Relaxed structures: VWC2

Biaxial strain was applied to VWC2 in the (001) plane. Positive strain is tensile. Indices refer to the conventional cell of the ordered crystal (Pmm2). On the hexagonal axes of the simpler crystal in which V and W aren't told apart, (001) is of the type {10-10}. The atoms and the rest of the lattice relaxed, so that the only stress is the imposed one.

VWC2 (Pmm2), relaxed in optB88-vdW (CP2K):
{"group": "Pmm2", "cell": {"a": 2.779, "b": 2.883, "c": 4.983}, "sites": [["C", "1c", 0.5, 0, 0.3373], ["C", "1d", 0.5, 0.5, 0.829], ["V", "1b", 0, 0.5, 0.4975], ["W", "1a", 0, 0, 0.0029]]}

VWC2 (Pmm2), -1.5% biaxial strain in the (001) plane, relaxed in r2SCAN (VASP):
{"group": "Pmm2", "cell": {"a": 2.724, "b": 2.831, "c": 5.026}, "sites": [["C", "1c", 0.5, 0, 0.3389], ["C", "1d", 0.5, 0.5, 0.8248], ["V", "1b", 0, 0.5, 0.4984], ["W", "1a", 0, 0, 0.0046]]}

VWC2 (Pmm2), -1.5% biaxial strain in the (001) plane, relaxed in PBEsol (VASP):
{"group": "Pmm2", "cell": {"a": 2.719, "b": 2.811, "c": 4.987}, "sites": [["C", "1c", 0.5, 0, 0.3396], ["C", "1d", 0.5, 0.5, 0.8237], ["V", "1b", 0, 0.5, 0.4992], ["W", "1a", 0, 0, 0.0042]]}

VWC2 (Pmm2), -1.5% biaxial strain in the (001) plane, relaxed in optB88-vdW (CP2K):
{"group": "Pmm2", "cell": {"a": 2.737, "b": 2.84, "c": 5.035}, "sites": [["C", "1c", 0.5, 0, 0.3373], ["C", "1d", 0.5, 0.5, 0.8266], ["V", "1b", 0, 0.5, 0.4986], ["W", "1a", 0, 0, 0.0042]]}

VWC2 (Pmm2), -3% biaxial strain in the (001) plane, relaxed in r2SCAN (VASP):
{"group": "Pmm2", "cell": {"a": 2.682, "b": 2.788, "c": 5.077}, "sites": [["C", "1c", 0.5, 0, 0.3389], ["C", "1d", 0.5, 0.5, 0.8225], ["V", "1b", 0, 0.5, 0.4999], ["W", "1a", 0, 0, 0.0055]]}

VWC2 (Pmm2), -3% biaxial strain in the (001) plane, relaxed in PBEsol (VASP):
{"group": "Pmm2", "cell": {"a": 2.677, "b": 2.768, "c": 5.038}, "sites": [["C", "1c", 0.5, 0, 0.3395], ["C", "1d", 0.5, 0.5, 0.8213], ["V", "1b", 0, 0.5, 0.5006], ["W", "1a", 0, 0, 0.0053]]}

VWC2 (Pmm2), -3% biaxial strain in the (001) plane, relaxed in optB88-vdW (CP2K):
{"group": "Pmm2", "cell": {"a": 2.695, "b": 2.797, "c": 5.086}, "sites": [["C", "1c", 0.5, 0, 0.3373], ["C", "1d", 0.5, 0.5, 0.8241], ["V", "1b", 0, 0.5, 0.4999], ["W", "1a", 0, 0, 0.0053]]}

VWC2 (Pmm2), -4.5% biaxial strain in the (001) plane, relaxed in r2SCAN (VASP):
{"group": "Pmm2", "cell": {"a": 2.641, "b": 2.745, "c": 5.125}, "sites": [["C", "1c", 0.5, 0, 0.3388], ["C", "1d", 0.5, 0.5, 0.8203], ["V", "1b", 0, 0.5, 0.5012], ["W", "1a", 0, 0, 0.0063]]}

VWC2 (Pmm2), -4.5% biaxial strain in the (001) plane, relaxed in PBEsol (VASP):
{"group": "Pmm2", "cell": {"a": 2.636, "b": 2.725, "c": 5.089}, "sites": [["C", "1c", 0.5, 0, 0.3393], ["C", "1d", 0.5, 0.5, 0.8192], ["V", "1b", 0, 0.5, 0.5019], ["W", "1a", 0, 0, 0.0063]]}

VWC2 (Pmm2), -4.5% biaxial strain in the (001) plane, relaxed in optB88-vdW (CP2K):
{"group": "Pmm2", "cell": {"a": 2.654, "b": 2.754, "c": 5.136}, "sites": [["C", "1c", 0.5, 0, 0.3371], ["C", "1d", 0.5, 0.5, 0.8219], ["V", "1b", 0, 0.5, 0.5013], ["W", "1a", 0, 0, 0.0064]]}

VWC2 (Pmm2), -4.5% biaxial strain in the (001) plane, other dimensions held, relaxed in r2SCAN (VASP):
{"group": "Pmm2", "cell": {"a": 2.641, "b": 2.745, "c": 4.975}, "sites": [["C", "1c", 0.5, 0, 0.3409], ["C", "1d", 0.5, 0.5, 0.8201], ["V", "1b", 0, 0.5, 0.5003], ["W", "1a", 0, 0, 0.0053]]}

VWC2 (Pmm2), -4.5% biaxial strain in the (001) plane, other dimensions held, relaxed in PBEsol (VASP):
{"group": "Pmm2", "cell": {"a": 2.636, "b": 2.725, "c": 4.931}, "sites": [["C", "1c", 0.5, 0, 0.3417], ["C", "1d", 0.5, 0.5, 0.819], ["V", "1b", 0, 0.5, 0.5007], ["W", "1a", 0, 0, 0.0052]]}

VWC2 (Pmm2), -4.5% biaxial strain in the (001) plane, other dimensions held, relaxed in optB88-vdW (CP2K):
{"group": "Pmm2", "cell": {"a": 2.654, "b": 2.754, "c": 4.983}, "sites": [["C", "1c", 0.5, 0, 0.3393], ["C", "1d", 0.5, 0.5, 0.8218], ["V", "1b", 0, 0.5, 0.5003], ["W", "1a", 0, 0, 0.0052]]}
